Relaxed structures: ZnGeO3

In ZnGeO3, one Zn atom in 8 was replaced by Mn or Te. All runs used one cell of 40 atoms, in which the atoms and the lattice relaxed.

Mn substituting for Zn in ZnGeO3 (R3c), 1 in 8, spin-polarized, relaxed in HSE06:
{"group": "R3", "cell": {"a": 10.052, "c": 13.046}, "sites": [["Ge", "3a", 0, 0, 0.2761], ["Ge", "3a", 0, 0, 0.7771], ["Ge", "9b", 0.0015, 0.5008, 0.2769], ["Ge", "9b", 0.1672, 0.832, 0.1099], ["Mn", "3a", 0, 0, 0.0039], ["O", "9b", 0.027, 0.3555, 0.7032], ["O", "9b", 0.0274, 0.1715, 0.202], ["O", "9b", 0.0275, 0.8564, 0.704], ["O", "9b", 0.029, 0.6725, 0.2041], ["O", "9b", 0.1385, 0.6731, 0.7043], ["O", "9b", 0.1453, 0.4726, 0.2036], ["O", "9b", 0.1597, 0.1386, 0.3698], ["O", "9b", 0.1617, 0.0225, 0.8708], ["Zn", "3a", 0, 0, 0.4996], ["Zn", "9b", 0.0004, 0.5009, 0.5001], ["Zn", "9b", 0.1664, 0.8326, 0.3335]]}

Mn substituting for Zn in ZnGeO3 (R3c), 1 in 8, spin-polarized, relaxed in PBEsol:
{"group": "R3", "cell": {"a": 10.085, "c": 13.099}, "sites": [["Ge", "3a", 0, 0, 0.2754], ["Ge", "3a", 0, 0, 0.7759], ["Ge", "9b", 0.0016, 0.5009, 0.2763], ["Ge", "9b", 0.1672, 0.8325, 0.1094], ["Mn", "3a", 0, 0, 0.0007], ["O", "9b", 0.0259, 0.8534, 0.7046], ["O", "9b", 0.0259, 0.3528, 0.7041], ["O", "9b", 0.026, 0.1728, 0.203], ["O", "9b", 0.0271, 0.6735, 0.2044], ["O", "9b", 0.1429, 0.6734, 0.7042], ["O", "9b", 0.1475, 0.4741, 0.2042], ["O", "9b", 0.1592, 0.14, 0.3704], ["O", "9b", 0.1602, 0.02, 0.8716], ["Zn", "3a", 0, 0, 0.4985], ["Zn", "9b", 0.0002, 0.5004, 0.9993], ["Zn", "9b", 0.0004, 0.5006, 0.4995]]}

Mn substituting for Zn in ZnGeO3 (R3c), 1 in 8, spin-polarized, relaxed in r2SCAN:
{"group": "R3", "cell": {"a": 10.061, "c": 13.045}, "sites": [["Ge", "3a", 0, 0, 0.2758], ["Ge", "3a", 0, 0, 0.7769], ["Ge", "9b", 0.0016, 0.5008, 0.2767], ["Ge", "9b", 0.1672, 0.832, 0.1097], ["Mn", "3a", 0, 0, 0.0045], ["O", "9b", 0.0264, 0.3547, 0.7032], ["O", "9b", 0.0267, 0.1717, 0.2019], ["O", "9b", 0.0268, 0.8556, 0.704], ["O", "9b", 0.0283, 0.6727, 0.204], ["O", "9b", 0.1393, 0.6732, 0.7041], ["O", "9b", 0.146, 0.4732, 0.2036], ["O", "9b", 0.1596, 0.1392, 0.3698], ["O", "9b", 0.1616, 0.0217, 0.8708], ["Zn", "3a", 0, 0, 0.4999], ["Zn", "9b", 0.0004, 0.5009, 0.5005], ["Zn", "9b", 0.1664, 0.8327, 0.3338]]}

Te substituting for Zn in ZnGeO3 (R3c), 1 in 8, relaxed in HSE06:
{"group": "R3", "cell": {"a": 10.155, "c": 13.765}, "sites": [["Ge", "3a", 0, 0, 0.2772], ["Ge", "3a", 0, 0, 0.749], ["Ge", "9b", 0.0157, 0.5195, 0.2696], ["Ge", "9b", 0.1695, 0.8296, 0.111], ["O", "9b", 0.0046, 0.7955, 0.0356], ["O", "9b", 0.0192, 0.842, 0.6875], ["O", "9b", 0.0194, 0.668, 0.1927], ["O", "9b", 0.022, 0.3465, 0.7237], ["O", "9b", 0.0296, 0.1732, 0.2097], ["O", "9b", 0.1516, 0.4753, 0.2073], ["O", "9b", 0.1568, 0.1351, 0.3724], ["O", "9b", 0.1732, 0.0227, 0.8992], ["Te", "3a", 0, 0, 0.9896], ["Zn", "3a", 0, 0, 0.49], ["Zn", "9b", 0.0002, 0.4938, 0.4938], ["Zn", "9b", 0.012, 0.4973, 0.9966]]}

Te substituting for Zn in ZnGeO3 (R3c), 1 in 8, relaxed in PBEsol:
{"group": "R3", "cell": {"a": 10.197, "c": 13.654}, "sites": [["Ge", "3a", 0, 0, 0.2763], ["Ge", "3a", 0, 0, 0.753], ["Ge", "9b", 0.0149, 0.5152, 0.272], ["Ge", "9b", 0.1689, 0.3392, 0.1116], ["O", "9b", 0.0024, 0.7967, 0.0364], ["O", "9b", 0.0197, 0.8412, 0.6918], ["O", "9b", 0.0205, 0.6697, 0.1954], ["O", "9b", 0.0235, 0.345, 0.7198], ["O", "9b", 0.0275, 0.174, 0.2081], ["O", "9b", 0.1539, 0.4762, 0.2071], ["O", "9b", 0.157, 0.1364, 0.3718], ["O", "9b", 0.1726, 0.0223, 0.8926], ["Te", "3a", 0, 0, 0.9894], ["Zn", "3a", 0, 0, 0.4905], ["Zn", "9b", 0.0017, 0.497, 0.4944], ["Zn", "9b", 0.0107, 0.4994, 0.997]]}

Te substituting for Zn in ZnGeO3 (R3c), 1 in 8, relaxed in r2SCAN:
{"group": "R3", "cell": {"a": 10.163, "c": 13.722}, "sites": [["Ge", "3a", 0, 0, 0.2767], ["Ge", "3a", 0, 0, 0.7496], ["Ge", "9b", 0.0156, 0.518, 0.2704], ["Ge", "9b", 0.1697, 0.3396, 0.1113], ["O", "9b", 0.004, 0.7951, 0.0357], ["O", "9b", 0.0188, 0.8422, 0.6883], ["O", "9b", 0.0195, 0.6679, 0.1933], ["O", "9b", 0.0222, 0.3452, 0.7226], ["O", "9b", 0.029, 0.1736, 0.2089], ["O", "9b", 0.1525, 0.4757, 0.2069], ["O", "9b", 0.157, 0.1354, 0.3718], ["O", "9b", 0.1733, 0.0219, 0.8979], ["Te", "3a", 0, 0, 0.9905], ["Zn", "3a", 0, 0, 0.4902], ["Zn", "9b", 0.0017, 0.4954, 0.4944], ["Zn", "9b", 0.0117, 0.4984, 0.9972]]}
